Relaxed structures: GaAl4As5

Films of GaAl4As5 with (010) faces were cut to different thicknesses. Each has the bulk's composition, and bare surfaces. Indices refer to the conventional cell of the ordered crystal (Cm). On the cubic axes of the simpler crystal in which Al and Ga aren't told apart, (010) is of the type {110}. The in-plane lattice was held at the bulk's, and all atoms relaxed.

GaAl4As5 (Cm), relaxed in r2SCAN:
{"group": "Cm", "cell": {"a": 13.311, "b": 4.017, "c": 9.829, "beta": 119.54}, "sites": [["Al", "2a", 0.0002, 0, 0.9999], ["Al", "2a", 0.0999, 0.5, 0.4005], ["Al", "2a", 0.2997, 0.5, 0.1999], ["Al", "2a", 0.4003, 0, 0.6001], ["As", "2a", 0.0998, 0.5, 0.1502], ["As", "2a", 0.2001, 0, 0.5499], ["As", "2a", 0.3002, 0.5, 0.9502], ["As", "2a", 0.3998, 0, 0.3497], ["As", "2a", 0.4999, 0.5, 0.7499], ["Ga", "2a", 0.2, 0, 0.7999]]}

The (010) surface of GaAl4As5 (Cm), 4.0 Å film, relaxed in r2SCAN:
20
Lattice="12.0335 0.002 0 -2.6702 9.4588 0 0 0 15.0055" pbc="T T F"
As 8.217 1.343 6.289
As 2.9 3.238 6.296
As 9.569 5.123 6.267
As 4.223 7.021 6.29
As -1.109 8.916 6.273
Al 3.139 1.018 7.247
Al 9.806 2.914 7.237
Al -0.89 6.696 7.225
Ga 5.816 8.586 7.235
Al 4.478 4.811 7.259
Al 11.83 0.083 7.747
Al 6.462 1.968 7.781
Ga 1.135 3.856 7.771
Al 7.821 5.749 7.759
Al 2.455 7.642 7.769
As 4.887 0.393 8.738
As -0.459 2.291 8.715
As 6.243 4.188 8.732
As 0.865 6.072 8.716
As 7.582 7.969 8.71

The (010) surface of GaAl4As5 (Cm), 4.0 Å film, relaxed in PBEsol:
20
Lattice="12.0188 0.0046 0 -2.6649 9.4524 0 0 0 15.0055" pbc="T T F"
As 9.563 5.119 6.236
As -1.093 8.909 6.245
As 8.21 1.34 6.271
As 2.908 3.235 6.281
As 4.228 7.015 6.276
Al -0.901 6.695 7.243
Al 3.129 1.02 7.273
Al 9.782 2.919 7.257
Al 4.469 4.813 7.288
Ga 5.807 8.584 7.253
Al 11.811 0.089 7.718
Al 7.806 5.748 7.732
Al 2.441 7.643 7.749
Al 6.441 1.971 7.762
Ga 1.13 3.856 7.753
As -0.449 2.287 8.73
As 0.868 6.064 8.734
As 7.585 7.963 8.724
As 4.886 0.391 8.769
As 6.249 4.185 8.76

The (010) surface of GaAl4As5 (Cm), 6.0 Å film, relaxed in r2SCAN:
30
Lattice="12.0335 0.002 0 -2.6702 9.4588 0 0 0 17.0109" pbc="T T F"
As 8.012 1.425 6.288
As 2.661 3.316 6.269
As 9.351 5.204 6.285
As 4.001 7.104 6.286
As -1.338 8.986 6.284
Al 3.142 1.019 6.87
Al 9.831 2.913 6.884
Al 4.475 4.802 6.876
Al -0.871 6.69 6.879
Ga 5.817 8.588 6.884
As 4.864 0.411 8.505
Al 6.916 1.817 8.505
As -0.473 2.291 8.505
Ga 1.582 3.695 8.505
As 6.203 4.196 8.505
Al 8.262 5.595 8.505
As 0.859 6.078 8.505
Al 2.907 7.484 8.505
As 7.557 7.974 8.505
Al -2.424 9.371 8.505
Al 3.142 1.019 10.14
Al 9.831 2.913 10.127
Al 4.475 4.802 10.135
Al -0.871 6.69 10.132
Ga 5.817 8.588 10.127
As 8.012 1.425 10.723
As 2.661 3.316 10.741
As 9.351 5.204 10.726
As 4.001 7.104 10.725
As -1.338 8.986 10.727

The (010) surface of GaAl4As5 (Cm), 6.0 Å film, relaxed in PBEsol:
30
Lattice="12.0188 0.0046 0 -2.6649 9.4524 0 0 0 17.0109" pbc="T T F"
As 7.993 1.427 6.274
As 2.642 3.319 6.258
As 9.328 5.209 6.269
As 3.99 7.105 6.272
As -1.348 8.985 6.269
Al 3.129 1.023 6.895
Al 9.809 2.918 6.909
Al 4.461 4.801 6.9
Al -0.878 6.689 6.905
Ga 5.808 8.585 6.899
As 4.874 0.405 8.505
Al 6.934 1.808 8.505
As -0.455 2.284 8.505
Ga 1.603 3.684 8.505
As 6.214 4.188 8.505
Al 8.278 5.587 8.505
As 0.878 6.067 8.505
Al 2.931 7.471 8.505
As 7.561 7.968 8.505
Al -2.395 9.354 8.505
Al 3.129 1.023 10.116
Al 9.809 2.918 10.102
Al 4.461 4.801 10.111
Al -0.878 6.689 10.106
Ga 5.808 8.585 10.112
As 7.993 1.427 10.737
As 9.328 5.209 10.742
As 3.99 7.105 10.739
As -1.348 8.985 10.742
As 2.642 3.319 10.753

The (010) surface of GaAl4As5 (Cm), 8.0 Å film, relaxed in r2SCAN:
40
Lattice="12.0335 0.002 0 -2.6702 9.4588 0 0 0 19.0164" pbc="T T F"
As 8.01 1.421 6.269
As 2.65 3.321 6.264
As 9.349 5.205 6.26
As 4.004 7.103 6.264
As -1.34 8.99 6.264
Al 3.08 1.044 6.976
Al 9.768 2.934 6.982
Al 4.414 4.822 6.98
Al -0.934 6.712 6.977
Ga 5.767 8.604 6.978
Al 6.828 1.841 8.384
Ga 1.478 3.734 8.394
Al 8.171 5.622 8.376
Al 2.822 7.517 8.379
Al -2.518 9.409 8.377
As 7.5 7.993 8.55
As 4.808 0.428 8.556
As -0.54 2.314 8.559
As 6.148 4.212 8.553
As 0.8 6.107 8.554
As 8.152 1.378 10.463
As 2.818 3.262 10.467
As 9.49 5.159 10.461
As 4.142 7.045 10.457
As -1.203 8.94 10.464
Al 3.489 0.892 10.64
Al 10.174 2.789 10.637
Al 4.833 4.681 10.639
Al -0.523 6.57 10.632
Ga 6.16 8.465 10.622
Al 11.766 0.094 12.036
Al 6.418 1.984 12.039
Ga 1.085 3.874 12.038
Al 7.761 5.774 12.04
Al 2.416 7.663 12.034
As 0.658 6.15 12.747
As 4.668 0.475 12.756
As 11.356 2.375 12.752
As 6.011 4.262 12.753
As 7.332 8.051 12.752

The (010) surface of GaAl4As5 (Cm), 8.0 Å film, relaxed in PBEsol:
40
Lattice="12.0188 0.0046 0 -2.6649 9.4524 0 0 0 19.0164" pbc="T T F"
As 9.331 5.208 6.241
As 3.998 7.102 6.247
As -1.344 8.988 6.244
As 7.995 1.422 6.253
As 2.637 3.322 6.254
Al 3.059 1.049 7.017
Al 9.738 2.942 7.023
Al 4.393 4.825 7.02
Al -0.95 6.715 7.018
Ga 5.753 8.604 7.002
Al 6.835 1.836 8.38
Ga 1.485 3.729 8.391
Al 8.173 5.618 8.369
Al 2.834 7.509 8.373
Al -2.502 9.397 8.37
As 4.814 0.425 8.571
As -0.527 2.308 8.572
As 6.154 4.205 8.568
As 0.813 6.099 8.565
As 7.498 7.988 8.561
As 9.491 5.154 10.445
As 4.15 7.037 10.444
As -1.188 8.929 10.449
As 8.155 1.375 10.451
As 2.821 3.259 10.455
Al 3.496 0.89 10.647
Al 10.176 2.785 10.643
Al 4.84 4.673 10.646
Al -0.507 6.56 10.637
Ga 6.162 8.457 10.625
Al 11.735 0.101 11.996
Al 6.392 1.991 11.998
Ga 1.076 3.875 12.015
Al 7.736 5.778 11.999
Al 2.396 7.666 11.993
As 4.654 0.479 12.775
As 11.34 2.378 12.769
As 5.997 4.264 12.772
As 0.653 6.146 12.764
As 7.314 8.05 12.763
